Crystal record: C6H10BrNO2 (P-1)

This crystal was modelled from C6H10INO2 (P-1) by replacing I by Br.

Method
We optimised the atoms and lattice with plane-wave HSE06+D3 in VASP, keeping the symmetry. For comparison we relaxed it with r2SCAN+D3(BJ) (our DFT code).

Computing times, on virtual CPUs of a shared AMD EPYC server
Method | k-points | One run
HSE06+D3 (VASP) | 3×3×2 | not given
r2SCAN+D3(BJ) (our DFT code) | 4×4×2 | 58 s on 1 CPU
r2SCAN+rVV10 (VASP) | 4×4×2 | not given
One run is the wall time to compute the 40-atom cell from scratch, at fixed geometry with those k-points, plus any analysis of its bands, orbitals and charges, which differs between methods. Semilocal runs correct the energies, forces and stresses of HSE06+D3 (VASP) for a coarse k-mesh, and a single run's time leaves them out.

The formation energy's elemental references include the Br2 molecule and diamond-cubic C. HSE06+D3 (VASP): In tests on layered crystals, this functional mostly had a layer's own lattice within 1%, but put the layers 2 to 3% too far apart. The HSE06+D3 k-mesh is coarse, which can put its gap about 0.05 eV off.

Properties
Property | HSE06+D3 | r2SCAN+D3(BJ)
Band gap (eV) | 6.04 | 4.77
Formation energy (eV/atom) | n/a | −0.382
Volume per atom (Å³) | 9.55 | 9.33
Harmonic-mean electron mass (m_e) | n/a | 3.734

In HSE06+D3 the gap is indirect; the valence edge is mainly N p, C p and O p. The hybrid M06-SX in the program VASP has no result, as it failed a test of convergence. The machine-learned potential MACE-MPA-0+D3(BJ) has no result, as it relaxes the crystal to another structure.

Stability
At 0 K, rVV10 in our DFT code finds no imaginary vibration at the zone centre.

Structure
Triclinic, P-1 (No. 2), with a = 5.925 Å, b = 6.436 Å, c = 11.539 Å, α = 101.9°, β = 90.7°, γ = 116.7°
H 2i (0.505, 0.050, 0.2469), 2i (0.980, 0.077, 0.1185), 2i (0.542, 0.448, 0.3629), 2i (0.491, 0.241, 0.4516), 2i (0.203, 0.518, 0.5422), 2i (0.216, 0.616, 0.2040), 2i (0.086, 0.667, 0.3373), 2i (0.210, 0.460, 0.3152), 2i (0.217, 0.385, 0.8369), 2i (0.497, 0.345, 0.1573)
C 2i (0.680, 0.195, 0.2981), 2i (0.626, 0.350, 0.3989), 2i (0.848, 0.330, 0.2114), 2i (0.106, 0.531, 0.2709), 2i (0.697, 0.421, 0.1426), 2i (0.810, 0.186, 0.0061)
N 2i (0.876, 0.166, 0.1127)
O 2i (0.707, 0.337, 0.0184), 2i (0.169, 0.914, 0.0928)
Br 2i (0.836, 0.026, 0.3671)